Relaxed structures: In5AsSb4

Hydrostatic pressure was applied to In5AsSb4. The atoms and the lattice relaxed at each pressure.

In5AsSb4 (R-3m), relaxed in r2SCAN (VASP):
{"group": "R-3m", "cell": {"a": 4.222, "c": 52.791}, "sites": [["As", "3a", 0, 0, 0], ["In", "3b", 0, 0, 0.5], ["In", "6c", 0, 0, 0.098], ["In", "6c", 0, 0, 0.3041], ["Sb", "6c", 0, 0, 0.2008], ["Sb", "6c", 0, 0, 0.3981]]}

In5AsSb4 (R-3m), at 2 GPa, relaxed in r2SCAN (VASP):
{"group": "R-3m", "cell": {"a": 4.177, "c": 52.244}, "sites": [["As", "3a", 0, 0, 0], ["In", "3b", 0, 0, 0.5], ["In", "6c", 0, 0, 0.0981], ["In", "6c", 0, 0, 0.304], ["Sb", "6c", 0, 0, 0.2008], ["Sb", "6c", 0, 0, 0.398]]}

In5AsSb4 (R-3m), at 2 GPa, relaxed in PBEsol (VASP):
{"group": "R-3m", "cell": {"a": 4.142, "c": 51.839}, "sites": [["As", "3a", 0, 0, 0], ["In", "3b", 0, 0, 0.5], ["In", "6c", 0, 0, 0.0981], ["In", "6c", 0, 0, 0.3042], ["Sb", "6c", 0, 0, 0.2009], ["Sb", "6c", 0, 0, 0.3979]]}

In5AsSb4 (R-3m), at 4 GPa, relaxed in r2SCAN (VASP):
{"group": "R-3m", "cell": {"a": 4.137, "c": 51.775}, "sites": [["As", "3a", 0, 0, 0], ["In", "3b", 0, 0, 0.5], ["In", "6c", 0, 0, 0.0981], ["In", "6c", 0, 0, 0.304], ["Sb", "6c", 0, 0, 0.2008], ["Sb", "6c", 0, 0, 0.3979]]}

In5AsSb4 (R-3m), at 4 GPa, relaxed in PBEsol (VASP):
{"group": "R-3m", "cell": {"a": 4.104, "c": 51.387}, "sites": [["As", "3a", 0, 0, 0], ["In", "3b", 0, 0, 0.5], ["In", "6c", 0, 0, 0.0981], ["In", "6c", 0, 0, 0.3041], ["Sb", "6c", 0, 0, 0.2009], ["Sb", "6c", 0, 0, 0.3978]]}

In5AsSb4 (R-3m), at 6 GPa, relaxed in r2SCAN (VASP):
{"group": "R-3m", "cell": {"a": 4.102, "c": 51.391}, "sites": [["As", "3a", 0, 0, 0], ["In", "3b", 0, 0, 0.5], ["In", "6c", 0, 0, 0.0981], ["In", "6c", 0, 0, 0.304], ["Sb", "6c", 0, 0, 0.2008], ["Sb", "6c", 0, 0, 0.3979]]}

In5AsSb4 (R-3m), at 6 GPa, relaxed in PBEsol (VASP):
{"group": "R-3m", "cell": {"a": 4.069, "c": 51.009}, "sites": [["As", "3a", 0, 0, 0], ["In", "3b", 0, 0, 0.5], ["In", "6c", 0, 0, 0.0981], ["In", "6c", 0, 0, 0.3041], ["Sb", "6c", 0, 0, 0.2009], ["Sb", "6c", 0, 0, 0.3978]]}
